Relaxed structures: TaSnS4

Sheets with different numbers of (100) layers were taken from layered TaSnS4, stacked as in the bulk. Indices refer to the conventional cell of the ordered crystal (P2/m). On the hexagonal axes of the simpler crystal in which Sn and Ta aren't told apart, (100) is of the type {0001}. Each sheet stands free in vacuum, and its atoms and in-plane lattice relaxed.

A sheet of TaSnS4 (P2/m), 1 layer, relaxed in PBE+D3(BJ) (GPAW):
6
Lattice="6.4527 0 0 0 3.5149 0 0 0 15.8915" pbc="T T F"
S 1.995 0 6.496
S 5.442 1.757 6.505
Ta 0 0 7.946
Sn 3.226 1.757 7.946
S 4.458 0 9.395
S 1.01 1.757 9.387

A sheet of TaSnS4 (P2/m), 2 layers, relaxed in PBE+D3(BJ) (GPAW):
12
Lattice="6.4552 0 0 0 3.5117 0 0 0 21.5264" pbc="T T F"
S 1.977 0 6.474
S 5.465 1.756 6.495
Sn 3.235 1.756 7.882
Ta 6.445 0 7.975
S 4.448 0 9.37
S 1.03 1.756 9.373
S 2.108 0 12.156
S 5.526 1.756 12.154
Ta 0.111 0 13.552
Sn 3.321 1.756 13.645
S 1.091 1.756 15.031
S 4.578 0 15.052
